Relaxed structures: Rh4Zn3Sn

In Rh4Zn3Sn, every Rh atom was replaced by Co, Ru or Ir. Each began in the structure of Rh4Zn3Sn, and the atoms and the lattice relaxed within its symmetry.

Rh4Zn3Sn (I4/mmm), relaxed in LDA (our DFT code):
{"group": "I4/mmm", "cell": {"a": 4.256, "c": 11.962}, "sites": [["Rh", "8g", 0, 0.5, 0.1283], ["Sn", "2b", 0, 0, 0.5], ["Zn", "2a", 0, 0, 0], ["Zn", "4e", 0, 0, 0.2459]]}

Rh4Zn3Sn (I4/mmm), relaxed in r2SCAN+rVV10 (our DFT code):
{"group": "I4/mmm", "cell": {"a": 4.295, "c": 12.077}, "sites": [["Rh", "8g", 0, 0.5, 0.128], ["Sn", "2b", 0, 0, 0.5], ["Zn", "2a", 0, 0, 0], ["Zn", "4e", 0, 0, 0.2459]]}

Rh4Zn3Sn (I4/mmm), relaxed in SCAN+rVV10 (VASP):
{"group": "I4/mmm", "cell": {"a": 4.286, "c": 12.05}, "sites": [["Rh", "8g", 0, 0.5, 0.1281], ["Sn", "2b", 0, 0, 0.5], ["Zn", "2a", 0, 0, 0], ["Zn", "4e", 0, 0, 0.2458]]}

Rh4Zn3Sn (I4/mmm), relaxed in HSE06 (our DFT code):
{"group": "I4/mmm", "cell": {"a": 4.315, "c": 12.119}, "sites": [["Rh", "8g", 0, 0.5, 0.1269], ["Sn", "2b", 0, 0, 0.5], ["Zn", "2a", 0, 0, 0], ["Zn", "4e", 0, 0, 0.2459]]}

Co4Zn3Sn (I4/mmm), relaxed in PBEsol (VASP):
{"group": "I4/mmm", "cell": {"a": 4.104, "c": 11.491}, "sites": [["Co", "8g", 0, 0.5, 0.13], ["Sn", "2b", 0, 0, 0.5], ["Zn", "2a", 0, 0, 0], ["Zn", "4e", 0, 0, 0.2457]]}

Co4Zn3Sn (I4/mmm), relaxed in LDA (our DFT code):
{"group": "I4/mmm", "cell": {"a": 4.056, "c": 11.355}, "sites": [["Co", "8g", 0, 0.5, 0.1303], ["Sn", "2b", 0, 0, 0.5], ["Zn", "2a", 0, 0, 0], ["Zn", "4e", 0, 0, 0.2457]]}

Co4Zn3Sn (I4/mmm), relaxed in r2SCAN+rVV10 (our DFT code):
{"group": "I4/mmm", "cell": {"a": 4.098, "c": 11.483}, "sites": [["Co", "8g", 0, 0.5, 0.13], ["Sn", "2b", 0, 0, 0.5], ["Zn", "2a", 0, 0, 0], ["Zn", "4e", 0, 0, 0.2458]]}

Co4Zn3Sn (I4/mmm), relaxed in SCAN+rVV10 (VASP):
{"group": "I4/mmm", "cell": {"a": 4.091, "c": 11.441}, "sites": [["Co", "8g", 0, 0.5, 0.1305], ["Sn", "2b", 0, 0, 0.5], ["Zn", "2a", 0, 0, 0], ["Zn", "4e", 0, 0, 0.2454]]}

Co4Zn3Sn (I4/mmm), relaxed in HSE06 (our DFT code):
{"group": "I4/mmm", "cell": {"a": 4.116, "c": 11.55}, "sites": [["Co", "8g", 0, 0.5, 0.1281], ["Sn", "2b", 0, 0, 0.5], ["Zn", "2a", 0, 0, 0], ["Zn", "4e", 0, 0, 0.2458]]}

Ru4Zn3Sn (I4/mmm), relaxed in PBEsol (VASP):
{"group": "I4/mmm", "cell": {"a": 4.308, "c": 12.076}, "sites": [["Ru", "8g", 0, 0.5, 0.1303], ["Sn", "2b", 0, 0, 0.5], ["Zn", "2a", 0, 0, 0], ["Zn", "4e", 0, 0, 0.2465]]}

Ru4Zn3Sn (I4/mmm), relaxed in LDA (our DFT code):
{"group": "I4/mmm", "cell": {"a": 4.267, "c": 11.975}, "sites": [["Ru", "8g", 0, 0.5, 0.1306], ["Sn", "2b", 0, 0, 0.5], ["Zn", "2a", 0, 0, 0], ["Zn", "4e", 0, 0, 0.2464]]}

Ru4Zn3Sn (I4/mmm), relaxed in r2SCAN+rVV10 (our DFT code):
{"group": "I4/mmm", "cell": {"a": 4.309, "c": 12.077}, "sites": [["Ru", "8g", 0, 0.5, 0.1303], ["Sn", "2b", 0, 0, 0.5], ["Zn", "2a", 0, 0, 0], ["Zn", "4e", 0, 0, 0.2464]]}

Ru4Zn3Sn (I4/mmm), relaxed in SCAN+rVV10 (VASP):
{"group": "I4/mmm", "cell": {"a": 4.305, "c": 12.027}, "sites": [["Ru", "8g", 0, 0.5, 0.1306], ["Sn", "2b", 0, 0, 0.5], ["Zn", "2a", 0, 0, 0], ["Zn", "4e", 0, 0, 0.2459]]}

Ru4Zn3Sn (I4/mmm), relaxed in HSE06 (our DFT code):
{"group": "I4/mmm", "cell": {"a": 4.351, "c": 11.947}, "sites": [["Ru", "8g", 0, 0.5, 0.1296], ["Sn", "2b", 0, 0, 0.5], ["Zn", "2a", 0, 0, 0], ["Zn", "4e", 0, 0, 0.2462]]}

Ir4Zn3Sn (I4/mmm), relaxed in PBEsol (VASP):
{"group": "I4/mmm", "cell": {"a": 4.326, "c": 12.178}, "sites": [["Ir", "8g", 0, 0.5, 0.1288], ["Sn", "2b", 0, 0, 0.5], ["Zn", "2a", 0, 0, 0], ["Zn", "4e", 0, 0, 0.2461]]}

Ir4Zn3Sn (I4/mmm), relaxed in LDA (our DFT code):
{"group": "I4/mmm", "cell": {"a": 4.287, "c": 12.08}, "sites": [["Ir", "8g", 0, 0.5, 0.1291], ["Sn", "2b", 0, 0, 0.5], ["Zn", "2a", 0, 0, 0], ["Zn", "4e", 0, 0, 0.2461]]}

Ir4Zn3Sn (I4/mmm), relaxed in r2SCAN+rVV10 (our DFT code):
{"group": "I4/mmm", "cell": {"a": 4.322, "c": 12.163}, "sites": [["Ir", "8g", 0, 0.5, 0.1287], ["Sn", "2b", 0, 0, 0.5], ["Zn", "2a", 0, 0, 0], ["Zn", "4e", 0, 0, 0.2461]]}

Ir4Zn3Sn (I4/mmm), relaxed in SCAN+rVV10 (VASP):
{"group": "I4/mmm", "cell": {"a": 4.297, "c": 12.068}, "sites": [["Ir", "8g", 0, 0.5, 0.1291], ["Sn", "2b", 0, 0, 0.5], ["Zn", "2a", 0, 0, 0], ["Zn", "4e", 0, 0, 0.2458]]}

Ir4Zn3Sn (I4/mmm), relaxed in HSE06 (our DFT code):
{"group": "I4/mmm", "cell": {"a": 4.336, "c": 12.2}, "sites": [["Ir", "8g", 0, 0.5, 0.128], ["Sn", "2b", 0, 0, 0.5], ["Zn", "2a", 0, 0, 0], ["Zn", "4e", 0, 0, 0.2461]]}

Co4Zn3Sn (I4/mmm), held on the lattice of Rh4Zn3Sn, relaxed in r2SCAN (our DFT code):
{"group": "I4/mmm", "cell": {"a": 4.312, "c": 12.12}, "sites": [["Co", "8g", 0, 0.5, 0.1288], ["Sn", "2b", 0, 0, 0.5], ["Zn", "2a", 0, 0, 0], ["Zn", "4e", 0, 0, 0.2445]]}

Co4Zn3Sn (I4/mmm), held on the lattice of Rh4Zn3Sn, relaxed in PBEsol (VASP):
{"group": "I4/mmm", "cell": {"a": 4.297, "c": 12.077}, "sites": [["Co", "8g", 0, 0.5, 0.1289], ["Sn", "2b", 0, 0, 0.5], ["Zn", "2a", 0, 0, 0], ["Zn", "4e", 0, 0, 0.2447]]}

Co4Zn3Sn (I4/mmm), held on the lattice of Rh4Zn3Sn, relaxed in LDA (our DFT code):
{"group": "I4/mmm", "cell": {"a": 4.256, "c": 11.961}, "sites": [["Co", "8g", 0, 0.5, 0.1294], ["Sn", "2b", 0, 0, 0.5], ["Zn", "2a", 0, 0, 0], ["Zn", "4e", 0, 0, 0.2445]]}

Co4Zn3Sn (I4/mmm), held on the lattice of Rh4Zn3Sn, relaxed in r2SCAN+rVV10 (our DFT code):
{"group": "I4/mmm", "cell": {"a": 4.295, "c": 12.077}, "sites": [["Co", "8g", 0, 0.5, 0.1289], ["Sn", "2b", 0, 0, 0.5], ["Zn", "2a", 0, 0, 0], ["Zn", "4e", 0, 0, 0.2447]]}

Co4Zn3Sn (I4/mmm), held on the lattice of Rh4Zn3Sn, relaxed in SCAN+rVV10 (VASP):
{"group": "I4/mmm", "cell": {"a": 4.286, "c": 12.049}, "sites": [["Co", "8g", 0, 0.5, 0.1298], ["Sn", "2b", 0, 0, 0.5], ["Zn", "2a", 0, 0, 0], ["Zn", "4e", 0, 0, 0.2454]]}

Co4Zn3Sn (I4/mmm), held on the lattice of Rh4Zn3Sn, relaxed in HSE06 (our DFT code):
{"group": "I4/mmm", "cell": {"a": 4.315, "c": 12.119}, "sites": [["Co", "8g", 0, 0.5, 0.1258], ["Sn", "2b", 0, 0, 0.5], ["Zn", "2a", 0, 0, 0], ["Zn", "4e", 0, 0, 0.2447]]}
